Relaxed structures: AlBPSb

Biaxial strain was applied to AlBPSb in the (0001) plane. Positive strain is tensile. Indices refer to the conventional cell of the ordered crystal (P3m1). The atoms and the rest of the lattice relaxed, so that the only stress is the imposed one.

AlBPSb (P3m1), relaxed in r2SCAN (VASP):
{"group": "P3m1", "cell": {"a": 3.767, "c": 6.356}, "sites": [["Al", "1c", "2/3", "1/3", 0.9783], ["B", "1a", 0, 0, 0.5281], ["P", "1a", 0, 0, 0.8422], ["Sb", "1c", "2/3", "1/3", 0.4013]]}

AlBPSb (P3m1), relaxed in PBEsol+SOC (VASP):
{"group": "P3m1", "cell": {"a": 3.753, "c": 6.344}, "sites": [["Al", "1c", "2/3", "1/3", 0.9795], ["B", "1a", 0, 0, 0.5275], ["P", "1a", 0, 0, 0.8407], ["Sb", "1c", "2/3", "1/3", 0.4023]]}

AlBPSb (P3m1), relaxed in r2SCAN+D3(BJ) (GPAW):
{"group": "P3m1", "cell": {"a": 3.745, "c": 6.329}, "sites": [["Al", "1c", "2/3", "1/3", 0.9797], ["B", "1a", 0, 0, 0.5268], ["P", "1a", 0, 0, 0.842], ["Sb", "1c", "2/3", "1/3", 0.4015]]}

AlBPSb (P3m1), -1% biaxial strain in the (0001) plane, relaxed in r2SCAN (VASP):
{"group": "P3m1", "cell": {"a": 3.73, "c": 6.373}, "sites": [["Al", "1c", "2/3", "1/3", 0.9794], ["B", "1a", 0, 0, 0.5284], ["P", "1a", 0, 0, 0.841], ["Sb", "1c", "2/3", "1/3", 0.4011]]}

AlBPSb (P3m1), -1% biaxial strain in the (0001) plane, relaxed in PBEsol (Quantum ESPRESSO):
{"group": "P3m1", "cell": {"a": 3.711, "c": 6.353}, "sites": [["Al", "1c", "2/3", "1/3", 0.9812], ["B", "1a", 0, 0, 0.5274], ["P", "1a", 0, 0, 0.8395], ["Sb", "1c", "2/3", "1/3", 0.4019]]}

AlBPSb (P3m1), -1% biaxial strain in the (0001) plane, relaxed in PBEsol+SOC (VASP):
{"group": "P3m1", "cell": {"a": 3.715, "c": 6.363}, "sites": [["Al", "1c", "2/3", "1/3", 0.9807], ["B", "1a", 0, 0, 0.5279], ["P", "1a", 0, 0, 0.8394], ["Sb", "1c", "2/3", "1/3", 0.402]]}

AlBPSb (P3m1), -1% biaxial strain in the (0001) plane, relaxed in r2SCAN+D3(BJ) (GPAW):
{"group": "P3m1", "cell": {"a": 3.708, "c": 6.346}, "sites": [["Al", "1c", "2/3", "1/3", 0.9809], ["B", "1a", 0, 0, 0.5271], ["P", "1a", 0, 0, 0.8407], ["Sb", "1c", "2/3", "1/3", 0.4013]]}

AlBPSb (P3m1), +1% biaxial strain in the (0001) plane, relaxed in r2SCAN (VASP):
{"group": "P3m1", "cell": {"a": 3.805, "c": 6.339}, "sites": [["Al", "1c", "2/3", "1/3", 0.9773], ["B", "1a", 0, 0, 0.5279], ["P", "1a", 0, 0, 0.8434], ["Sb", "1c", "2/3", "1/3", 0.4015]]}

AlBPSb (P3m1), +1% biaxial strain in the (0001) plane, relaxed in PBEsol (Quantum ESPRESSO):
{"group": "P3m1", "cell": {"a": 3.786, "c": 6.316}, "sites": [["Al", "1c", "2/3", "1/3", 0.9787], ["B", "1a", 0, 0, 0.5268], ["P", "1a", 0, 0, 0.842], ["Sb", "1c", "2/3", "1/3", 0.4025]]}

AlBPSb (P3m1), +1% biaxial strain in the (0001) plane, relaxed in PBEsol+SOC (VASP):
{"group": "P3m1", "cell": {"a": 3.79, "c": 6.325}, "sites": [["Al", "1c", "2/3", "1/3", 0.9783], ["B", "1a", 0, 0, 0.5272], ["P", "1a", 0, 0, 0.8419], ["Sb", "1c", "2/3", "1/3", 0.4026]]}

AlBPSb (P3m1), +1% biaxial strain in the (0001) plane, relaxed in r2SCAN+D3(BJ) (GPAW):
{"group": "P3m1", "cell": {"a": 3.783, "c": 6.313}, "sites": [["Al", "1c", "2/3", "1/3", 0.9786], ["B", "1a", 0, 0, 0.5266], ["P", "1a", 0, 0, 0.8432], ["Sb", "1c", "2/3", "1/3", 0.4016]]}

AlBPSb (P3m1), +2% biaxial strain in the (0001) plane, relaxed in r2SCAN (VASP):
{"group": "P3m1", "cell": {"a": 3.843, "c": 6.323}, "sites": [["Al", "1c", "2/3", "1/3", 0.9762], ["B", "1a", 0, 0, 0.5277], ["P", "1a", 0, 0, 0.8445], ["Sb", "1c", "2/3", "1/3", 0.4016]]}

AlBPSb (P3m1), +2% biaxial strain in the (0001) plane, relaxed in PBEsol (Quantum ESPRESSO):
{"group": "P3m1", "cell": {"a": 3.823, "c": 6.299}, "sites": [["Al", "1c", "2/3", "1/3", 0.9775], ["B", "1a", 0, 0, 0.5265], ["P", "1a", 0, 0, 0.8432], ["Sb", "1c", "2/3", "1/3", 0.4027]]}

AlBPSb (P3m1), +2% biaxial strain in the (0001) plane, relaxed in PBEsol+SOC (VASP):
{"group": "P3m1", "cell": {"a": 3.828, "c": 6.307}, "sites": [["Al", "1c", "2/3", "1/3", 0.9772], ["B", "1a", 0, 0, 0.5269], ["P", "1a", 0, 0, 0.8431], ["Sb", "1c", "2/3", "1/3", 0.4028]]}

AlBPSb (P3m1), +2% biaxial strain in the (0001) plane, relaxed in r2SCAN+D3(BJ) (GPAW):
{"group": "P3m1", "cell": {"a": 3.82, "c": 6.298}, "sites": [["Al", "1c", "2/3", "1/3", 0.9775], ["B", "1a", 0, 0, 0.5265], ["P", "1a", 0, 0, 0.8443], ["Sb", "1c", "2/3", "1/3", 0.4017]]}

AlBPSb (P3m1), +2% biaxial strain in the (0001) plane, other dimensions held, relaxed in r2SCAN (VASP):
{"group": "P3m1", "cell": {"a": 3.843, "c": 6.355}, "sites": [["Al", "1c", "2/3", "1/3", 0.9763], ["B", "1a", 0, 0, 0.528], ["P", "1a", 0, 0, 0.8439], ["Sb", "1c", "2/3", "1/3", 0.4017]]}

AlBPSb (P3m1), +2% biaxial strain in the (0001) plane, other dimensions held, relaxed in PBEsol (Quantum ESPRESSO):
{"group": "P3m1", "cell": {"a": 3.823, "c": 6.335}, "sites": [["Al", "1c", "2/3", "1/3", 0.9777], ["B", "1a", 0, 0, 0.5269], ["P", "1a", 0, 0, 0.8426], ["Sb", "1c", "2/3", "1/3", 0.4028]]}

AlBPSb (P3m1), +2% biaxial strain in the (0001) plane, other dimensions held, relaxed in PBEsol+SOC (VASP):
{"group": "P3m1", "cell": {"a": 3.828, "c": 6.343}, "sites": [["Al", "1c", "2/3", "1/3", 0.9773], ["B", "1a", 0, 0, 0.5273], ["P", "1a", 0, 0, 0.8425], ["Sb", "1c", "2/3", "1/3", 0.4029]]}

AlBPSb (P3m1), +2% biaxial strain in the (0001) plane, other dimensions held, relaxed in r2SCAN+D3(BJ) (GPAW):
{"group": "P3m1", "cell": {"a": 3.82, "c": 6.329}, "sites": [["Al", "1c", "2/3", "1/3", 0.9776], ["B", "1a", 0, 0, 0.5268], ["P", "1a", 0, 0, 0.8438], ["Sb", "1c", "2/3", "1/3", 0.4018]]}
